Relaxed structures: YSc5In2N8

One point defect at a time was put into YSc5In2N8: In vacancy (site 2 of 2); Sc-on-In antisite (site 2 of 2); Cu interstitial. The perfect cell has 48 atoms. Its lattice was held, and the atoms relaxed.

YSc5In2N8 (R3m), relaxed in PBE:
{"group": "R3m", "cell": {"a": 3.275, "c": 63.39}, "sites": [["In", "3a", 0, 0, 0.3735], ["In", "3a", 0, 0, 0.502], ["N", "3a", 0, 0, 0.0621], ["N", "3a", 0, 0, 0.1906], ["N", "3a", 0, 0, 0.3119], ["N", "3a", 0, 0, 0.4354], ["N", "3a", 0, 0, 0.5639], ["N", "3a", 0, 0, 0.6851], ["N", "3a", 0, 0, 0.8138], ["N", "3a", 0, 0, 0.9379], ["Sc", "3a", 0, 0, 0.2507], ["Sc", "3a", 0, 0, 0.6247], ["Sc", "3a", 0, 0, 0.7481], ["Sc", "3a", 0, 0, 0.8766], ["Sc", "3a", 0, 0, 0.9988], ["Y", "3a", 0, 0, 0.1249]]}

A neutral In vacancy (site 2 of 2) in YSc5In2N8 (R3m), 48-atom cell, spin-polarized, relaxed in r2SCAN:
47
Lattice="0 5.6428 0 -4.8868 2.8214 0 -1.6289 0.9405 21.041" pbc="T T T"
N -1.629 0.941 1.396
N -3.258 3.762 1.396
N -4.887 6.584 1.364
Sc -3.246 1.888 2.589
Sc -4.887 4.689 2.589
Sc -1.642 4.71 2.589
N -1.629 2.822 3.928
N -3.259 5.644 3.928
N -4.887 8.464 3.928
Sc -1.629 0.941 5.189
Sc -3.258 3.762 5.189
Sc -4.887 6.583 5.181
N -3.257 1.881 6.487
N -4.887 4.702 6.487
N -1.63 4.703 6.487
Sc -1.629 2.822 7.784
Sc -3.258 5.643 7.784
Sc -4.887 8.464 7.784
N -1.629 0.941 9.019
N -3.258 3.762 9.019
N -4.887 6.583 9.019
In -3.257 1.881 10.409
In -4.887 4.702 10.409
In -1.629 4.702 10.41
N -1.628 2.823 11.743
N -3.256 5.642 11.743
N -4.888 8.463 11.743
Y -1.628 0.948 13.199
Y -3.264 3.757 13.199
Y -4.879 6.579 13.198
N -3.257 1.881 14.583
N -4.887 4.702 14.583
N -1.628 4.702 14.616
Sc -1.627 2.873 15.99
Sc -3.214 5.617 15.991
Sc -4.93 8.437 15.99
N -1.629 1.035 17.071
N -3.339 3.714 17.071
N -4.804 6.536 17.07
In -4.887 4.703 18.515
In -3.259 7.524 18.515
N -1.63 2.723 19.941
N -4.802 2.871 19.941
N -3.344 5.693 19.941
Sc -3.211 3.79 21.011
Sc -1.63 6.529 21.011
Sc -4.935 6.611 21.01

A neutral In vacancy (site 2 of 2) in YSc5In2N8 (R3m), 48-atom cell, spin-polarized, relaxed in PBE (doubtful):
47
Lattice="0 5.6723 0 -4.9123 2.8361 0 -1.6374 0.9454 21.13" pbc="T T T"
N -1.636 0.944 1.416
N -3.273 3.781 1.416
N -4.911 6.617 1.382
Sc -3.261 1.897 2.602
Sc -4.911 4.712 2.602
Sc -1.649 4.733 2.602
N -1.636 2.836 3.948
N -3.275 5.672 3.948
N -4.911 8.507 3.948
Sc -1.637 0.945 5.209
Sc -3.275 3.781 5.209
Sc -4.912 6.617 5.2
N -3.273 1.891 6.51
N -4.912 4.726 6.51
N -1.638 4.727 6.51
Sc -1.637 2.836 7.81
Sc -3.275 5.673 7.81
Sc -4.912 8.508 7.81
N -1.637 0.946 9.04
N -3.275 3.781 9.04
N -4.912 6.617 9.039
In -3.275 1.891 10.454
In -4.913 4.727 10.454
In -1.638 4.727 10.455
N -1.639 2.838 11.802
N -3.275 5.672 11.802
N -4.914 8.508 11.802
Y -1.639 0.952 13.261
Y -3.281 3.779 13.261
Y -4.908 6.615 13.261
N -3.277 1.892 14.636
N -4.914 4.728 14.636
N -1.639 4.728 14.661
Sc -1.639 2.889 16.059
Sc -3.232 5.647 16.058
Sc -4.959 8.483 16.059
N -1.639 1.043 17.126
N -3.36 3.734 17.126
N -4.83 6.57 17.127
In -3.275 1.891 18.585
In -4.913 4.727 18.585
N -1.636 2.738 20.049
N -4.827 2.884 20.049
N -3.358 5.72 20.048
Sc -3.226 3.808 21.104
Sc -4.958 6.644 21.104
Sc -1.636 6.562 21.104

A neutral Sc-on-In antisite (site 2 of 2) in YSc5In2N8 (R3m), 48-atom cell, relaxed in r2SCAN:
48
Lattice="0 5.6428 0 -4.8868 2.8214 0 -1.6289 0.9405 21.041" pbc="T T T"
Sc -1.628 2.822 0.066
Sc -3.259 5.643 0.066
Sc -4.887 8.463 0.066
N -1.629 0.94 1.343
N -3.258 3.762 1.343
N -4.887 6.583 1.361
Sc -4.887 4.705 2.643
Sc -1.627 4.701 2.643
Sc -3.26 7.523 2.643
N -4.887 2.822 3.921
N -1.63 2.821 3.921
N -3.257 5.642 3.921
Sc -1.629 0.94 5.215
Sc -3.258 3.762 5.215
Sc -4.887 6.583 5.217
N -3.258 1.881 6.494
N -4.887 4.703 6.494
N -1.629 4.702 6.494
Sc -4.887 2.822 7.793
Sc -1.629 2.821 7.793
Sc -3.258 5.643 7.793
N -1.629 0.94 9.026
N -3.258 3.762 9.026
N -4.887 6.583 9.026
In -3.258 1.881 10.398
In -4.887 4.702 10.398
In -1.629 4.702 10.398
N -4.887 2.822 11.744
N -1.629 2.821 11.744
N -3.258 5.643 11.744
Y -1.629 0.94 13.154
Y -3.258 3.762 13.154
Y -4.887 6.583 13.154
N -3.258 1.881 14.607
N -4.887 4.702 14.607
N -1.629 4.702 14.591
Sc -1.629 2.823 15.904
Sc -3.256 5.642 15.904
Sc -4.888 8.463 15.904
N -3.218 3.785 17.146
N -1.629 6.537 17.146
N -4.927 6.606 17.146
In -3.258 1.881 18.502
In -4.887 4.702 18.502
Sc -1.629 4.702 18.508
N -1.629 2.869 19.846
N -3.216 5.619 19.846
N -4.928 8.44 19.846

A neutral Sc-on-In antisite (site 2 of 2) in YSc5In2N8 (R3m), 48-atom cell, relaxed in PBE:
48
Lattice="0 5.6723 0 -4.9123 2.8361 0 -1.6374 0.9454 21.13" pbc="T T T"
Sc -1.636 2.837 0.073
Sc -3.276 5.673 0.073
Sc -4.912 8.507 0.073
N -1.637 0.945 1.351
N -3.275 3.782 1.351
N -4.912 6.618 1.371
Sc -4.912 4.729 2.657
Sc -1.635 4.726 2.657
Sc -3.277 7.562 2.657
N -4.912 2.837 3.936
N -1.639 2.836 3.936
N -3.274 5.672 3.936
Sc -1.637 0.945 5.234
Sc -3.275 3.782 5.234
Sc -4.912 6.618 5.237
N -4.912 4.727 6.515
N -1.637 4.727 6.515
N -3.275 7.563 6.515
Sc -4.912 2.836 7.82
Sc -1.638 2.836 7.82
Sc -3.275 5.672 7.82
N -1.638 0.945 9.048
N -3.275 3.782 9.048
N -4.912 6.618 9.048
In -3.275 1.891 10.443
In -4.912 4.727 10.443
In -1.637 4.727 10.444
N -4.912 2.836 11.807
N -1.637 2.836 11.807
N -3.275 5.672 11.807
Y -1.637 0.945 13.215
Y -3.275 3.782 13.215
Y -4.912 6.618 13.214
N -3.275 1.891 14.668
N -4.912 4.727 14.668
N -1.637 4.727 14.65
Sc -1.637 2.838 15.97
Sc -3.273 5.671 15.97
Sc -4.914 8.507 15.97
N -3.228 3.808 17.209
N -4.959 6.644 17.209
N -1.637 6.564 17.209
In -3.275 1.891 18.583
In -4.912 4.727 18.583
Sc -1.637 4.727 18.59
N -1.637 2.893 19.941
N -3.226 5.644 19.941
N -4.961 8.48 19.941

A neutral Cu interstitial in YSc5In2N8 (R3m), 48-atom cell, relaxed in r2SCAN:
49
Lattice="0 5.6428 0 -4.8868 2.8214 0 -1.6289 0.9405 21.041" pbc="T T T"
Sc -1.584 2.796 0.174
Sc -4.888 2.874 0.173
Sc -3.304 5.617 0.173
N -1.628 0.941 1.369
N -3.258 3.762 1.369
N -4.887 6.582 1.369
Sc -3.258 1.881 2.685
Sc -4.887 4.702 2.711
Sc -1.629 4.702 2.685
N -4.888 2.823 3.919
N -1.629 2.822 3.919
N -3.259 5.643 3.919
Sc -3.255 3.76 5.205
Sc -4.886 6.585 5.205
Sc -1.63 6.582 5.205
N -3.259 1.882 6.464
N -4.888 4.703 6.466
N -1.63 4.703 6.464
Sc -4.886 2.822 7.73
Sc -1.627 2.82 7.729
Sc -3.257 5.642 7.73
N -1.631 0.941 8.96
N -3.26 3.763 8.96
N -4.888 6.584 8.96
In -3.257 1.882 10.291
In -4.889 4.703 10.291
In -1.629 4.701 10.291
N -4.887 2.821 11.633
N -1.629 2.821 11.634
N -3.258 5.643 11.633
Y -3.264 3.765 13.004
Y -4.881 6.587 13.004
Y -1.629 6.577 13.004
N -4.884 4.701 14.48
N -1.629 4.705 14.48
N -3.26 7.522 14.48
Sc -1.629 2.821 15.599
Sc -4.887 2.821 15.746
Sc -3.258 5.643 15.746
N -1.629 0.976 17.016
N -3.226 3.743 17.016
N -4.918 6.565 17.016
Cu -1.628 2.821 18.021
In -4.549 4.507 18.54
In -1.628 5.092 18.54
In -3.595 7.328 18.54
N -4.886 2.821 19.893
N -3.257 5.642 19.893
N -1.628 2.821 19.989

A neutral Cu interstitial in YSc5In2N8 (R3m), 48-atom cell, relaxed in PBE:
49
Lattice="0 5.6723 0 -4.9123 2.8361 0 -1.6374 0.9454 21.13" pbc="T T T"
Sc -1.59 2.809 0.187
Sc -4.914 2.894 0.186
Sc -3.326 5.645 0.186
N -1.637 0.947 1.384
N -3.276 3.782 1.384
N -4.913 6.617 1.384
Sc -3.276 1.891 2.702
Sc -4.913 4.727 2.731
Sc -1.638 4.727 2.702
N -4.913 2.838 3.938
N -1.638 2.836 3.938
N -3.277 5.672 3.938
Sc -3.272 3.78 5.227
Sc -4.912 6.62 5.227
Sc -1.639 6.616 5.227
N -3.276 1.892 6.486
N -4.914 4.728 6.489
N -1.639 4.727 6.486
Sc -4.911 2.837 7.757
Sc -1.635 2.835 7.756
Sc -3.275 5.671 7.757
N -3.277 3.783 8.982
N -4.914 6.619 8.982
N -1.639 6.618 8.982
In -3.274 1.892 10.333
In -4.914 4.728 10.333
In -1.638 4.726 10.333
N -4.911 2.836 11.692
N -1.637 2.836 11.692
N -3.274 5.672 11.692
Y -3.28 3.784 13.058
Y -4.906 6.621 13.058
Y -1.637 6.611 13.058
N -4.908 4.725 14.534
N -1.636 4.729 14.534
N -3.276 7.561 14.534
Sc -1.636 2.835 15.662
Sc -4.911 2.835 15.802
Sc -3.274 5.672 15.802
N -1.636 0.987 17.065
N -3.237 3.759 17.064
N -4.948 6.596 17.065
Cu -1.637 2.836 18.12
In -4.55 4.518 18.616
In -1.637 5.144 18.618
In -3.636 7.354 18.618
N -4.912 2.837 19.997
N -3.275 5.672 19.997
N -1.638 2.836 20.099
